Relaxed structures: Hf3Rh2CuGaAl2

One point defect at a time was put into Hf3Rh2CuGaAl2: Rh vacancy; Hf-on-Rh antisite; Hf vacancy (site 2 of 2). The perfect cell has 27 atoms. Its lattice was held, and the atoms relaxed.

A neutral Rh vacancy in Hf3Rh2CuGaAl2 (Cm), 27-atom cell, relaxed in r2SCAN:
26
Lattice="3.3128 6.2105 3.6034 -3.3128 6.2105 -3.6034 -3.3128 0 7.2068" pbc="T T T"
Ga -1.624 6.238 -1.202
Hf -0.006 0.076 0
Rh -1.655 10.318 0.64
Rh -1.735 2.09 0.676
Cu -3.281 6.202 0.652
Cu -0.044 6.189 0.705
Al -1.662 7.825 1.63
Al -1.704 4.595 1.653
Hf -0.01 2.448 2.779
Hf -0.005 9.992 2.83
Hf -3.289 9.931 2.908
Hf -0.015 6.172 3.582
Hf -3.293 6.268 3.616
Rh -4.972 4.132 4.288
Rh -1.651 4.088 4.32
Rh -1.591 8.306 4.283
Al -1.599 1.57 5.232
Al -1.633 10.847 5.259
Ga -1.664 6.188 6.045
Ga 1.636 6.206 6.019
Hf -3.291 8.662 6.402
Hf -3.331 3.687 6.506
Hf -0.01 8.662 6.507
Cu 0.014 6.235 7.896
Al -1.63 4.656 8.83
Al -1.706 7.794 8.844

A neutral Rh vacancy in Hf3Rh2CuGaAl2 (Cm), 27-atom cell, relaxed in PBEsol:
26
Lattice="3.2947 6.1843 3.5862 -3.2947 6.1843 -3.5862 -3.2947 0 7.1725" pbc="T T T"
Ga -1.615 6.209 -1.2
Hf -0.004 0.08 0.004
Cu -3.272 6.178 0.649
Rh -1.644 10.274 0.639
Rh -1.733 2.082 0.674
Cu -0.035 6.161 0.7
Al -1.697 4.572 1.647
Al -1.65 7.796 1.621
Hf -0.009 2.433 2.762
Hf -0.007 9.961 2.817
Hf -3.271 9.891 2.894
Hf -0.015 6.141 3.559
Hf -3.276 6.246 3.599
Rh -4.945 4.115 4.269
Rh -1.643 4.071 4.298
Rh -1.576 8.271 4.262
Al -1.593 1.575 5.216
Al -1.626 10.793 5.241
Ga -1.651 6.16 6.004
Ga 1.622 6.181 5.979
Hf -3.275 8.617 6.368
Hf -3.312 3.676 6.478
Hf -0.01 8.621 6.481
Cu 0.013 6.208 7.861
Al -1.617 4.623 8.793
Al -1.696 7.772 8.806

A neutral Hf-on-Rh antisite in Hf3Rh2CuGaAl2 (Cm), 27-atom cell, relaxed in r2SCAN:
27
Lattice="3.3128 6.2105 3.6034 -3.3128 6.2105 -3.6034 -3.3128 0 7.2068" pbc="T T T"
Ga -1.696 6.21 -1.128
Rh -1.675 10.262 0.614
Rh -1.689 2.099 0.678
Cu -3.414 6.17 0.677
Cu -0.006 6.246 0.736
Al -1.694 4.628 1.608
Al -1.729 7.775 1.649
Hf -0.01 9.929 2.833
Hf -0.104 2.446 2.922
Hf -0.009 6.221 3.544
Hf -3.274 6.162 3.558
Rh -4.941 4.111 4.277
Rh -1.679 4.136 4.298
Hf -4.953 8.315 4.35
Rh -1.628 8.297 4.276
Al -1.679 10.755 5.237
Al -1.665 1.621 5.27
Ga 1.668 6.209 5.944
Ga -1.634 6.234 6.038
Hf 0.064 3.824 6.414
Hf 0.004 8.655 6.442
Hf -3.362 3.85 6.496
Hf -3.215 8.638 6.582
Cu 0.113 6.239 7.852
Al -1.609 4.708 8.801
Al -1.569 7.778 8.875
Hf -0.025 6.166 10.751

A neutral Hf-on-Rh antisite in Hf3Rh2CuGaAl2 (Cm), 27-atom cell, relaxed in PBEsol:
27
Lattice="3.2947 6.1843 3.5862 -3.2947 6.1843 -3.5862 -3.2947 0 7.1725" pbc="T T T"
Ga -1.661 6.181 -1.155
Rh -1.66 10.238 0.64
Rh -1.682 2.087 0.677
Cu -3.32 6.141 0.677
Cu -0.01 6.215 0.726
Al -1.65 4.576 1.623
Al -1.689 7.77 1.655
Hf -0.006 9.914 2.837
Hf -0.077 2.418 2.903
Hf -3.244 6.131 3.528
Hf -0.008 6.196 3.548
Rh -4.932 4.101 4.251
Rh -1.658 4.101 4.291
Hf -4.935 8.266 4.293
Rh -1.619 8.267 4.26
Al -1.646 1.584 5.209
Al -1.664 10.736 5.206
Ga 1.661 6.194 5.95
Ga -1.649 6.207 5.987
Hf -3.349 3.828 6.447
Hf 0.063 3.817 6.399
Hf -0.002 8.615 6.42
Hf -3.215 8.608 6.522
Cu 0.043 6.21 7.819
Al -1.63 4.657 8.782
Al -1.602 7.771 8.837
Hf -0.042 6.147 10.692

A neutral Hf vacancy (site 2 of 2) in Hf3Rh2CuGaAl2 (Cm), 27-atom cell, relaxed in r2SCAN:
26
Lattice="3.3128 6.2105 3.6034 -3.3128 6.2105 -3.6034 -3.3128 0 7.2068" pbc="T T T"
Ga -1.469 6.29 -1.105
Hf -0.023 0.061 0.065
Rh -1.716 2.112 0.729
Cu -3.273 6.262 0.678
Rh -1.62 10.377 0.74
Cu 0.305 6.005 0.822
Al -1.451 7.781 1.534
Al -1.624 4.66 1.614
Hf 0.028 2.477 2.853
Hf -0.013 10.035 2.883
Hf -3.328 6.227 3.523
Hf 0.014 6.165 3.616
Rh -1.725 4.081 4.236
Rh -4.935 8.268 4.199
Rh -1.663 8.333 4.196
Rh -4.975 4.198 4.294
Al -1.766 1.531 5.157
Al -1.812 10.852 5.225
Ga -1.787 6.274 5.919
Ga 1.57 6.247 6.129
Hf -0.024 3.709 6.358
Hf -0.125 8.712 6.422
Hf -3.3 3.712 6.485
Cu -0.289 6.213 7.883
Al -1.766 7.939 8.844
Al -1.333 4.294 9.018

A neutral Hf vacancy (site 2 of 2) in Hf3Rh2CuGaAl2 (Cm), 27-atom cell, relaxed in PBEsol:
26
Lattice="3.2947 6.1843 3.5862 -3.2947 6.1843 -3.5862 -3.2947 0 7.1725" pbc="T T T"
Ga -1.456 6.268 -1.116
Hf -0.022 0.068 0.058
Rh -1.718 2.102 0.723
Cu -3.254 6.236 0.672
Rh -1.6 10.33 0.738
Cu 0.291 5.974 0.821
Al -1.443 7.763 1.527
Al -1.624 4.621 1.616
Hf 0.026 2.462 2.837
Hf -0.011 10.005 2.872
Hf -3.307 6.2 3.497
Hf 0.012 6.129 3.595
Rh -1.724 4.065 4.22
Rh -4.893 8.231 4.183
Rh -1.657 8.295 4.175
Rh -4.949 4.181 4.278
Al -1.747 1.54 5.138
Al -1.798 10.789 5.209
Ga -1.783 6.248 5.887
Ga 1.566 6.223 6.082
Hf -0.023 3.712 6.329
Hf -0.128 8.663 6.397
Hf -3.283 3.695 6.466
Cu -0.275 6.19 7.846
Al -1.764 7.908 8.803
Al -1.326 4.275 8.976
